Relaxed structures: BiSbOS2

In BiSbOS2, one S atom in 12 (4-fold site) was replaced by N, As or Se. All runs used one cell of 30 atoms, in which the atoms and the lattice relaxed.

BiSbOS2 (Cmme), relaxed in r2SCAN+D3(BJ):
{"group": "Cmme", "cell": {"a": 5.495, "b": 5.52, "c": 13.632}, "sites": [["Bi", "4g", 0, 0.25, 0.0932], ["O", "4a", 0.25, 0, 0], ["S", "4g", 0, 0.25, 0.3833], ["S", "4g", 0, 0.25, 0.8078], ["Sb", "4g", 0, 0.25, 0.632]]}

BiSbOS2 (Cmme), relaxed in rVV10:
{"group": "Cmme", "cell": {"a": 5.597, "b": 5.622, "c": 13.859}, "sites": [["Bi", "4g", 0, 0.25, 0.0934], ["O", "4a", 0.25, 0, 0], ["S", "4g", 0, 0.25, 0.3881], ["S", "4g", 0, 0.25, 0.8071], ["Sb", "4g", 0, 0.25, 0.6308]]}

BiSbOS2 (Cmme), relaxed in HSE06+D3(BJ):
{"group": "Cmme", "cell": {"a": 5.443, "b": 5.445, "c": 13.422}, "sites": [["Bi", "4g", 0, 0.25, 0.9056], ["O", "4a", 0.25, 0, 0], ["S", "4g", 0, 0.25, 0.1927], ["S", "4g", 0, 0.25, 0.6149], ["Sb", "4g", 0, 0.25, 0.3698]]}

N substituting for S (4-fold site) in BiSbOS2 (Cmme), 1 in 12, relaxed in r2SCAN+D3(BJ):
30
Lattice="3.8488 3.8488 0 -7.719 3.8702 0 0 0 13.6713" pbc="T T T"
O -1.932 1.932 0.017
O -0.007 3.856 0.017
Bi 1.938 3.836 1.305
Bi -5.791 3.867 1.299
Bi -1.952 3.876 1.305
S 0.053 1.871 2.647
S -3.916 1.992 2.647
S -3.867 5.791 2.675
Sb 0.427 1.498 5
Sb -4.29 2.365 5
N -5.791 3.867 5.147
Sb -3.867 5.791 5.101
S 1.965 3.808 5.313
S -1.979 3.903 5.313
S -3.862 1.938 8.368
S -0.001 1.925 8.368
S -3.867 5.791 8.415
Sb -5.791 3.867 8.645
Sb -1.927 3.851 8.61
Sb 1.913 3.861 8.61
S -5.791 3.867 11.015
S -1.93 3.854 11.008
S 1.916 3.858 11.008
Bi -0.015 1.939 12.415
Bi -3.867 5.791 12.4
Bi 0 5.773 12.415
O -3.857 3.871 13.67
O -5.787 5.801 13.67
O -1.946 5.781 13.67
O -3.876 7.712 13.67

N substituting for S (4-fold site) in BiSbOS2 (Cmme), 1 in 12, relaxed in rVV10:
30
Lattice="3.9279 3.9279 0 -7.8583 3.9304 0 0 0 13.8604" pbc="T T T"
O -1.965 1.965 0.018
O -0.001 3.929 0.018
Bi -5.894 3.93 1.318
Bi -1.981 3.944 1.331
Bi 1.979 3.913 1.331
S 0.056 1.908 2.695
S -3.986 2.022 2.695
S -3.93 5.894 2.725
Sb 0.427 1.536 5.098
Sb -4.357 2.393 5.098
Sb -3.93 5.894 5.197
N -5.894 3.93 5.309
S 2 3.892 5.423
S -2.001 3.965 5.423
S -3.934 1.97 8.435
S 0.004 1.96 8.435
S -3.93 5.894 8.482
Sb -5.894 3.93 8.735
Sb -1.956 3.919 8.703
Sb 1.954 3.938 8.703
S -1.96 3.924 11.148
S 1.958 3.934 11.148
S -5.894 3.93 11.152
Bi -0.012 1.976 12.579
Bi -3.93 5.894 12.564
Bi 0.01 5.882 12.579
O -3.924 3.937 13.857
O -5.887 5.9 13.857
O -1.973 5.888 13.857
O -3.936 7.851 13.857

As substituting for S (4-fold site) in BiSbOS2 (Cmme), 1 in 12, spin-polarized, relaxed in r2SCAN+D3(BJ):
30
Lattice="3.8855 3.8855 0 -7.7668 3.8813 0 0 0 13.7817" pbc="T T T"
Bi -5.825 3.882 1.261
Bi -1.941 3.884 1.254
Bi 1.944 3.884 1.254
S 0.011 1.932 2.625
S -3.894 1.951 2.625
S -3.882 5.825 2.613
Sb 0.016 1.927 5.016
Sb -3.899 1.956 5.016
Sb -3.882 5.825 5.016
S 1.992 3.836 5.305
S -1.99 3.932 5.305
As -5.825 3.882 5.584
S -3.891 1.948 8.499
S 0.008 1.935 8.499
S -3.882 5.825 8.524
Sb -5.825 3.882 8.708
Sb -1.942 3.885 8.741
Sb 1.945 3.883 8.741
S -1.939 3.882 11.127
S 1.942 3.886 11.127
S -5.825 3.882 11.155
Bi 0.011 1.932 12.497
Bi -3.893 1.95 12.497
Bi -3.882 5.825 12.482
O -1.941 1.941 13.767
O 1.943 1.948 13.767
O -3.877 3.883 13.767
O 0.001 3.884 13.767
O 3.88 3.885 13.767
O -1.94 5.82 13.767

As substituting for S (4-fold site) in BiSbOS2 (Cmme), 1 in 12, spin-polarized, relaxed in rVV10:
30
Lattice="3.9612 3.9612 0 -7.9192 3.9579 0 0 0 14.0105" pbc="T T T"
Bi -5.939 3.958 1.281
Bi -1.979 3.96 1.277
Bi 1.982 3.96 1.277
S -3.97 1.989 2.672
S 0.011 1.97 2.672
S -3.958 5.939 2.657
Sb -3.966 1.986 5.112
Sb 0.007 1.973 5.112
Sb -3.958 5.939 5.105
S 2.031 3.911 5.448
S -2.029 4.009 5.448
As -5.939 3.958 5.715
S -3.965 1.984 8.593
S 0.006 1.975 8.593
S -3.958 5.939 8.636
Sb -5.939 3.958 8.858
Sb -1.979 3.959 8.869
Sb 1.981 3.961 8.869
S -5.939 3.958 11.344
S -1.977 3.958 11.303
S 1.979 3.963 11.303
Bi -3.967 1.986 12.699
Bi 0.008 1.973 12.699
Bi -3.958 5.939 12.687
O -1.98 1.98 13.993
O 1.981 1.987 13.994
O -3.953 3.959 13.994
O 0.001 3.96 13.993
O 3.955 3.961 13.994
O -1.978 5.934 13.994

Se substituting for S (4-fold site) in BiSbOS2 (Cmme), 1 in 12, relaxed in r2SCAN+D3(BJ):
30
Lattice="3.9161 3.9161 0 -7.8039 3.8878 0 0 0 13.672" pbc="T T T"
Bi -5.851 3.893 1.249
Bi -1.941 3.899 1.257
Bi 1.96 3.914 1.257
S 0 1.958 2.62
S -3.893 5.851 2.595
S 0.019 5.855 2.62
Sb -0.038 1.996 5.016
Sb 0.057 5.818 5.016
Sb -3.893 5.851 4.986
S -1.957 3.915 5.234
S 1.976 3.898 5.234
Se -5.851 3.893 5.337
S -3.901 1.943 8.448
S 0.004 1.954 8.448
S -3.893 5.851 8.45
Sb -5.851 3.893 8.673
Sb -1.946 3.904 8.653
Sb 1.965 3.909 8.653
S -1.945 3.904 11.05
S 1.964 3.91 11.05
S -5.851 3.893 11.075
Bi -3.903 1.945 12.394
Bi 0.006 1.952 12.394
Bi -3.893 5.851 12.394
O -0.001 0.002 13.666
O -1.949 1.949 13.665
O 1.956 1.959 13.666
O -3.896 3.895 13.666
O 0.009 3.907 13.665
O -1.937 5.854 13.666

Se substituting for S (4-fold site) in BiSbOS2 (Cmme), 1 in 12, relaxed in rVV10:
30
Lattice="3.9901 3.9901 0 -7.9477 3.9576 0 0 0 13.9047" pbc="T T T"
Bi -5.958 3.963 1.273
Bi -1.976 3.971 1.28
Bi 1.997 3.988 1.28
S -3.963 5.958 2.643
S 0 1.995 2.674
S 0.021 5.964 2.674
Sb -0.039 2.034 5.117
Sb 0.061 5.925 5.117
Sb -3.963 5.958 5.079
S -1.992 3.987 5.391
S 2.014 3.971 5.391
Se -5.958 3.963 5.494
S 0.002 1.993 8.527
S -3.963 5.958 8.534
S 0.019 5.966 8.527
Sb -5.958 3.963 8.812
Sb -1.981 3.976 8.784
Sb 2.003 3.982 8.784
S -1.98 3.975 11.229
S 2.002 3.983 11.229
S -5.958 3.963 11.26
Bi -3.975 1.98 12.601
Bi 0.006 1.989 12.601
Bi -3.963 5.958 12.601
O -0.002 0.002 13.898
O -1.984 1.984 13.897
O 1.993 1.997 13.898
O -3.967 3.966 13.898
O 0.011 3.979 13.897
O -1.971 5.962 13.898

Se substituting for S (4-fold site) in BiSbOS2 (Cmme), 1 in 12, relaxed in HSE06+D3(BJ):
30
Lattice="3.8625 3.8625 0 -7.7255 3.863 0 0 0 13.4376" pbc="T T T"
Bi -5.794 3.863 1.254
Bi -1.929 3.86 1.258
Bi 1.929 3.865 1.258
S -0.006 1.938 2.582
S -3.863 5.794 2.561
S 0.006 5.788 2.582
Sb -3.863 5.794 4.936
Sb -0.044 1.975 4.96
Sb 0.044 5.75 4.96
Se -5.794 3.863 5.23
S -1.944 3.875 5.164
S 1.943 3.851 5.164
S -3.862 1.931 8.273
S 0 1.932 8.273
S -3.863 5.794 8.276
Sb -5.794 3.863 8.497
Sb -1.933 3.865 8.476
Sb 1.933 3.861 8.476
S -5.794 3.863 10.877
S -1.933 3.864 10.853
S 1.933 3.861 10.853
Bi -3.864 1.932 12.169
Bi 0.001 1.93 12.169
Bi -3.863 5.794 12.17
O -0.001 0.002 13.435
O -1.931 1.931 13.433
O 1.929 1.932 13.435
O -3.862 3.861 13.435
O 0 3.863 13.433
O -1.93 5.793 13.435
